Relaxed structures: Cu2ZnI4

A uniaxial stress strained Cu2ZnI4 along [100]. Positive strain is tensile. Indices refer to the conventional cell of the ordered crystal (I-42m). The atoms and the rest of the lattice relaxed, so that the only stress is the imposed one.

Cu2ZnI4 (I-42m), -1% uniaxial strain along [100], relaxed in r2SCAN:
{"group": "I222", "cell": {"a": 6.011, "b": 6.09, "c": 11.96}, "sites": [["Cu", "4j", 0, 0.5, 0.2496], ["I", "8k", 0.2463, 0.2471, 0.6248], ["Zn", "2a", 0, 0, 0]]}

Cu2ZnI4 (I-42m), -1% uniaxial strain along [100], relaxed in PBEsol:
{"group": "I222", "cell": {"a": 5.903, "b": 5.983, "c": 11.786}, "sites": [["Cu", "4j", 0, 0.5, 0.2496], ["I", "8k", 0.2416, 0.2426, 0.6241], ["Zn", "2a", 0, 0, 0]]}

Cu2ZnI4 (I-42m), -1% uniaxial strain along [100], relaxed in r2SCAN+D3(BJ)-ATM:
{"group": "I222", "cell": {"a": 5.954, "b": 6.034, "c": 11.874}, "sites": [["Cu", "4j", 0, 0.5, 0.2496], ["I", "8k", 0.2432, 0.2441, 0.6237], ["Zn", "2a", 0, 0, 0]]}

Cu2ZnI4 (I-42m), +1% uniaxial strain along [100], relaxed in r2SCAN:
{"group": "I222", "cell": {"a": 6.054, "b": 6.132, "c": 11.867}, "sites": [["Cu", "4j", 0, 0.5, 0.2495], ["I", "8k", 0.2472, 0.2482, 0.375], ["Zn", "2a", 0, 0, 0]]}

Cu2ZnI4 (I-42m), +1% uniaxial strain along [100], relaxed in PBEsol:
{"group": "I222", "cell": {"a": 5.944, "b": 6.022, "c": 11.699}, "sites": [["Cu", "4j", 0, 0.5, 0.2496], ["I", "8k", 0.2426, 0.2436, 0.3757], ["Zn", "2a", 0, 0, 0]]}

Cu2ZnI4 (I-42m), +1% uniaxial strain along [100], relaxed in r2SCAN+D3(BJ)-ATM:
{"group": "I222", "cell": {"a": 5.996, "b": 6.074, "c": 11.779}, "sites": [["Cu", "4j", 0, 0.5, 0.2496], ["I", "8k", 0.244, 0.245, 0.3762], ["Zn", "2a", 0, 0, 0]]}

Cu2ZnI4 (I-42m), +2% uniaxial strain along [100], relaxed in r2SCAN:
{"group": "I222", "cell": {"a": 6.037, "b": 6.193, "c": 11.823}, "sites": [["Cu", "4j", 0, 0.5, 0.2491], ["I", "8k", 0.2473, 0.2492, 0.3748], ["Zn", "2a", 0, 0, 0]]}

Cu2ZnI4 (I-42m), +2% uniaxial strain along [100], relaxed in PBEsol:
{"group": "I222", "cell": {"a": 5.926, "b": 6.082, "c": 11.657}, "sites": [["Cu", "4j", 0, 0.5, 0.2491], ["I", "8k", 0.2427, 0.2447, 0.3755], ["Zn", "2a", 0, 0, 0]]}

Cu2ZnI4 (I-42m), +2% uniaxial strain along [100], relaxed in r2SCAN+D3(BJ)-ATM:
{"group": "I222", "cell": {"a": 5.979, "b": 6.134, "c": 11.734}, "sites": [["Cu", "4j", 0, 0.5, 0.2491], ["I", "8k", 0.2441, 0.2459, 0.376], ["Zn", "2a", 0, 0, 0]]}

Cu2ZnI4 (I-42m), +2% uniaxial strain along [100], other dimensions held, relaxed in r2SCAN:
{"group": "I222", "cell": {"a": 6.072, "b": 6.193, "c": 11.913}, "sites": [["Cu", "4j", 0, 0.5, 0.2493], ["I", "8k", 0.249, 0.2505, 0.3742], ["Zn", "2a", 0, 0, 0]]}

Cu2ZnI4 (I-42m), +2% uniaxial strain along [100], other dimensions held, relaxed in PBEsol:
{"group": "I222", "cell": {"a": 5.963, "b": 6.082, "c": 11.741}, "sites": [["Cu", "4j", 0, 0.5, 0.2493], ["I", "8k", 0.2445, 0.2461, 0.3748], ["Zn", "2a", 0, 0, 0]]}

Cu2ZnI4 (I-42m), +2% uniaxial strain along [100], other dimensions held, relaxed in r2SCAN+D3(BJ)-ATM:
{"group": "I222", "cell": {"a": 6.014, "b": 6.134, "c": 11.827}, "sites": [["Cu", "4j", 0, 0.5, 0.2493], ["I", "8k", 0.2458, 0.2472, 0.3754], ["Zn", "2a", 0, 0, 0]]}
